Relaxed structures: Fe3PO7

In Fe3PO7, every Fe atom was replaced by Cr, Mn or Ga. Each began in the structure of Fe3PO7, and the atoms and the lattice relaxed within its symmetry.

Fe3PO7 (R3m), spin-polarized, not the ground state, relaxed in LDA (CP2K):
{"group": "R3m", "cell": {"a": 7.946, "c": 6.862}, "sites": [["Fe", "9b", 0.0719, 0.5359, 0.0785], ["O", "3a", 0, 0, 0.2339], ["O", "9b", 0.2061, 0.4121, 0.182], ["O", "9b", 0.2119, 0.1059, 0.9392], ["P", "3a", 0, 0, 0.0049]]}

Cr3PO7 (R3m), spin-polarized, unstable to distortion according to a learned potential, relaxed in PBEsol (our DFT code):
{"group": "R3m", "cell": {"a": 7.971, "c": 6.751}, "sites": [["Cr", "9b", 0.0791, 0.5396, 0.0755], ["O", "3a", 0, 0, 0.2354], ["O", "9b", 0.2084, 0.4167, 0.1885], ["O", "9b", 0.2137, 0.1068, 0.9385], ["P", "3a", 0, 0, 0.9952]]}

Mn3PO7 (R3m), spin-polarized, unstable to distortion according to a learned potential, relaxed in r2SCAN (our DFT code):
{"group": "R3m", "cell": {"a": 8.019, "c": 6.856}, "sites": [["Mn", "9b", 0.0714, 0.5357, 0.0711], ["O", "3a", 0, 0, 0.2309], ["O", "9b", 0.2117, 0.1059, 0.9393], ["O", "9b", 0.2129, 0.4258, 0.1932], ["P", "3a", 0, 0, 0.9963]]}

Mn3PO7 (R3m), spin-polarized, unstable to distortion according to a learned potential, relaxed in LDA (CP2K):
{"group": "R3m", "cell": {"a": 7.904, "c": 6.786}, "sites": [["Mn", "9b", 0.0724, 0.5362, 0.0711], ["O", "3a", 0, 0, 0.2336], ["O", "9b", 0.2126, 0.4251, 0.1918], ["O", "9b", 0.215, 0.1075, 0.9397], ["P", "3a", 0, 0, 0.9965]]}

Ga3PO7 (R3m), relaxed in PBEsol (our DFT code):
{"group": "R3m", "cell": {"a": 7.916, "c": 6.755}, "sites": [["Ga", "9b", 0.0733, 0.5367, 0.0769], ["O", "3a", 0, 0, 0.2356], ["O", "9b", 0.2069, 0.4137, 0.182], ["O", "9b", 0.2147, 0.1074, 0.9419], ["P", "3a", 0, 0, 0.0001]]}
